Relaxed structures: In6Ga6TeS2Se9

In In6Ga6TeS2Se9, one Se atom in 9 (site 1 of 4) was replaced by Sb or Bi. All runs used one cell of 24 atoms, in which the atoms and the lattice relaxed.

Sb substituting for Se (site 1 of 4) in In6Ga6TeS2Se9 (P31m), 1 in 9, relaxed in PBE+D3(BJ) (VASP):
24
Lattice="5.8856 -3.3997 -0.0062 0.0014 -6.7969 0.0062 0.0265 0.0153 -16.4263" pbc="T T T"
Te 5.907 -3.388 -15.115
S 3.952 -6.785 -14.765
S 1.987 -3.381 -14.765
In 3.88 -9.007 -13.568
In 2.062 -5.607 -13.577
In 0.027 -2.333 -13.568
Ga 2.013 -5.635 -10.955
Ga 3.94 -9.034 -10.94
Ga 0.033 -2.267 -10.94
Se 0.038 -6.776 -9.864
Se 3.956 -6.777 -9.817
Se 1.996 -3.383 -9.817
Sb 1.962 -5.665 -7.028
Se 5.882 -5.671 -6.64
Se 3.917 -2.267 -6.64
In 0.053 -6.767 -5.362
In 3.87 -6.768 -5.358
In 1.96 -3.461 -5.358
Ga 5.876 -3.405 -2.753
Ga 3.923 -6.801 -2.729
Ga 1.959 -3.398 -2.729
Se 1.961 -5.665 -1.607
Se 5.885 -5.668 -1.611
Se 3.921 -2.266 -1.611

Bi substituting for Se (site 1 of 4) in In6Ga6TeS2Se9 (P31m), 1 in 9, relaxed in PBE+D3(BJ) (VASP):
24
Lattice="5.8094 -3.3553 -0.0088 0.001 -6.7088 0.0088 0.0366 0.0212 -17.0401" pbc="T T T"
Te 5.84 -3.338 -15.681
S 3.904 -6.691 -15.309
S 1.968 -3.338 -15.309
In 3.845 -8.889 -14.088
In 2.033 -5.535 -14.089
In 0.034 -2.29 -14.088
Ga 3.895 -8.91 -11.466
Ga 1.996 -5.557 -11.468
Ga 0.042 -2.236 -11.466
Se 0.039 -6.687 -10.349
Se 3.922 -6.687 -10.298
Se 1.98 -3.324 -10.298
Bi 1.92 -5.601 -7.425
Se 5.804 -5.587 -6.772
Se 3.874 -2.244 -6.772
In 0.111 -6.645 -5.397
In 3.758 -6.647 -5.424
In 1.933 -3.486 -5.424
Ga 0.016 -6.7 -2.776
Ga 3.865 -6.701 -2.803
Ga 1.94 -3.366 -2.803
Se 3.87 -8.936 -1.661
Se 0.007 -2.244 -1.661
Se 1.953 -5.581 -1.618
